Crystal record: InGaAlBAsN3 (P1)

InGaAlBAsN3 was derived from Ga2AlBP4 (I-42m; itself made from GaP by substitution) by replacing 50% of the Ga by In in an ordered pattern, then replacing P by As, then replacing 75% of the As by N in an ordered pattern.

We optimised the atoms and lattice with plane-wave PBEsol in our DFT code. We then ran the hybrid HSE06 (VASP) on the result. For comparison we relaxed it with the machine-learned potential PET-MAD-S 1.6.

Computing times, on virtual CPUs of a shared AMD EPYC server
Method | k-points | One run
PBEsol (our DFT code) | 6×6×6 | 81 s on 1 CPU
r2SCAN (our DFT code) | 6×6×6 | 60 s on 1 CPU
HSE06 (VASP) | 4×4×4 | not given
PET-MAD-S 1.6 | n/a | under 1 s on 1 CPU
One run is the wall time to compute the 8-atom cell from scratch, at fixed geometry with those k-points, plus any analysis of its bands, orbitals and charges, which differs between methods.

data_InGaAlBAsN3
_symmetry_space_group_name_H-M 'P1'
_symmetry_Int_Tables_number 1
_cell_length_a 4.685
_cell_length_b 4.72
_cell_length_c 5.531
_cell_angle_alpha 66.45
_cell_angle_beta 65.19
_cell_angle_gamma 87.92
loop_
_atom_site_label
_atom_site_fract_x
_atom_site_fract_y
_atom_site_fract_z
B1 0.9468 0.9457 0.0271
Al1 0.5239 0.5238 0.0229
As1 0.3082 0.3368 0.7835
N1 0.8796 0.8491 0.817
N2 0.1217 0.7004 0.2056
N3 0.658 0.0989 0.2084
In1 0.8152 0.2412 0.4686
Ga1 0.2467 0.8041 0.467

Property | PBEsol | HSE06 | PET-MAD-S 1.6
Band gap (eV) | 0.44 | 1.20 | n/a
Formation energy (eV/atom) | −0.281 | n/a | −0.315
Volume per atom (Å³) | 12.56 | n/a | 12.62
Bulk modulus (GPa) | 152 | n/a | 152
Harmonic-mean electron mass (m_e) | 0.216 | n/a | n/a

In PBEsol the gap is nearly direct; the valence edge is mainly N p and As p.

At 0 K, PBEsol finds no imaginary vibration at the zone centre. Its PBEsol energy of mixing from InGaAlBAs4 and InGaAlBN4 in the I-4 structure is +204 meV/atom.